Relaxed structures: Hf3S4Se2

In Hf3S4Se2, one Se atom in 8 was replaced by P, As or Sb. All runs used one cell of 36 atoms, in which the atoms and the lattice relaxed.

Hf3S4Se2 (P-3m1), relaxed in PBE+D3(BJ) (VASP):
{"group": "P-3m1", "cell": {"a": 3.642, "c": 17.59}, "sites": [["Hf", "1a", 0, 0, 0], ["Hf", "2c", 0, 0, 0.3388], ["S", "2d", "1/3", "2/3", 0.0815], ["S", "2d", "1/3", "2/3", 0.4188], ["Se", "2d", "1/3", "2/3", 0.7542]]}

P substituting for Se in Hf3S4Se2 (P-3m1), 1 in 8, spin-polarized, relaxed in PBE+D3(BJ) (VASP):
{"group": "P3m1", "cell": {"a": 7.268, "c": 17.418}, "sites": [["Hf", "1b", "1/3", "2/3", 0.3394], ["Hf", "1b", "1/3", "2/3", 0.6624], ["Hf", "1b", "1/3", "2/3", 0.9971], ["Hf", "3d", 0.3272, 0.1636, 0.6636], ["Hf", "3d", 0.3332, 0.1666, 0.9988], ["Hf", "3d", 0.3333, 0.1667, 0.3392], ["P", "1a", 0, 0, 0.7507], ["S", "1a", 0, 0, 0.0816], ["S", "1a", 0, 0, 0.42], ["S", "1c", "2/3", "1/3", 0.5832], ["S", "1c", "2/3", "1/3", 0.9167], ["S", "3d", 0.0016, 0.5008, 0.0808], ["S", "3d", 0.1655, 0.331, 0.9157], ["S", "3d", 0.1679, 0.3358, 0.5809], ["S", "3d", 0.5002, 0.0004, 0.4202], ["Se", "1c", "2/3", "1/3", 0.245], ["Se", "3d", 0.0014, 0.5007, 0.757], ["Se", "3d", 0.1668, 0.3337, 0.2451]]}

As substituting for Se in Hf3S4Se2 (P-3m1), 1 in 8, spin-polarized, relaxed in PBE+D3(BJ) (VASP):
{"group": "P3m1", "cell": {"a": 7.254, "c": 17.633}, "sites": [["As", "1a", 0, 0, 0.7595], ["Hf", "1b", "1/3", "2/3", 0.3385], ["Hf", "1b", "1/3", "2/3", 0.6612], ["Hf", "1b", "1/3", "2/3", 0.999], ["Hf", "3d", 0.3305, 0.1653, 0.6603], ["Hf", "3d", 0.3333, 0.1667, 0.3384], ["Hf", "3d", 0.3335, 0.1667, 0.0004], ["S", "1a", 0, 0, 0.0821], ["S", "1a", 0, 0, 0.4187], ["S", "1c", "2/3", "1/3", 0.581], ["S", "1c", "2/3", "1/3", 0.9186], ["S", "3d", 0, 0.5, 0.4187], ["S", "3d", 0.001, 0.5005, 0.0818], ["S", "3d", 0.1659, 0.3318, 0.9182], ["S", "3d", 0.1678, 0.3357, 0.5803], ["Se", "1c", "2/3", "1/3", 0.2453], ["Se", "3d", 0.0002, 0.5001, 0.7552], ["Se", "3d", 0.1667, 0.3333, 0.2453]]}

Sb substituting for Se in Hf3S4Se2 (P-3m1), 1 in 8, spin-polarized, relaxed in PBE+D3(BJ) (VASP):
{"group": "P3m1", "cell": {"a": 7.263, "c": 17.772}, "sites": [["Hf", "1b", "1/3", "2/3", 0.0005], ["Hf", "1b", "1/3", "2/3", 0.338], ["Hf", "1b", "1/3", "2/3", 0.6598], ["Hf", "3d", 0.3333, 0.1666, 0.338], ["Hf", "3d", 0.3341, 0.1671, 0.0032], ["Hf", "3d", 0.3352, 0.1676, 0.6557], ["S", "1a", 0, 0, 0.0836], ["S", "1a", 0, 0, 0.4177], ["S", "1c", "2/3", "1/3", 0.5773], ["S", "1c", "2/3", "1/3", 0.9214], ["S", "3d", 0.0002, 0.5001, 0.4176], ["S", "3d", 0.0017, 0.5008, 0.0834], ["S", "3d", 0.1655, 0.3311, 0.9212], ["S", "3d", 0.1679, 0.3357, 0.5786], ["Sb", "1a", 0, 0, 0.7705], ["Se", "1c", "2/3", "1/3", 0.2458], ["Se", "3d", 0.1666, 0.3332, 0.2458], ["Se", "3d", 0.5004, 0.0007, 0.7517]]}
